Tetragonal LaAuIn5 from first principles

LaAuIn5 was built from LaAgIn5 (P4/mmm) by replacing Ag by Au.

We optimised the atoms and lattice with plane-wave r2SCAN in our DFT code, keeping the symmetry. For comparison we relaxed it with the hybrid HSE06 (our DFT code) and PBEsol (our DFT code).

Computing times, on virtual CPUs of a shared AMD EPYC server
Method | k-points | One run
r2SCAN (our DFT code) | 8×8×5 | 41 s on 1 CPU
PBEsol (our DFT code) | 8×8×5 | 31 s on 1 CPU
SCAN (VASP) | 8×8×5 | not given
HSE06 (our DFT code) | 7×7×4 | 41 s on 6 CPUs
HISS+SOC (our DFT code) | 7×7×4 | 2.3 min on 16 CPUs
One run is the wall time to compute the 7-atom cell from scratch, at fixed geometry with those k-points, plus any analysis of its bands, orbitals and charges, which differs between methods.

The resistivity is only the part that phonons cause in a perfect, ordered crystal, by the Boltzmann equation with harmonic phonons and no thermal expansion. In tests, half of 74 compounds measured 1.1 to 2 times r2SCAN's value, or 1.2 to 2.1 times PBEsol's, in part from their defects. A quarter measured more, carbides often several times as much, and a few about a third less than was computed. Spin-orbit coupling is left out, and can matter with Au: in tests with Ta, W, Re, Ir and Pt, leaving it out put the resistivity 4 to 36% low. The mean over directions is the inverse of the mean conductivity, and is near a polycrystal's value. HSE06 tends to make a metal's bands too wide and its moments too large, so a GGA is often nearer to measurement.

Property | Method and value
Formation energy (eV/atom) | r2SCAN gives −0.446, HSE06 gives −0.429, PBEsol gives −0.390
Volume per atom (Å³) | r2SCAN gives 25.60, HSE06 gives 25.61, PBEsol gives 24.82
Resistivity from phonons at 300 K (mean over directions), in μΩ cm | r2SCAN gives 22.2, PBEsol gives 20.6
Bulk modulus (GPa) | HSE06 gives 60, PBEsol gives 65

It has no band gap in r2SCAN. It has none in HSE06 or HISS+SOC either.

At 0 K, r2SCAN finds no imaginary vibration in a supercell of 126 atoms, though the machine-learned potential SevenNet-l3i5 finds a vibration that is very soft or unstable.

The crystal is tetragonal, P4/mmm (No. 123), with a = 4.847 Å, c = 7.628 Å. Its sites are Au 1b (0, 0, 1/2); In 1c (1/2, 1/2, 0), 4i (0, 1/2, 0.297); La 1a (0, 0, 0).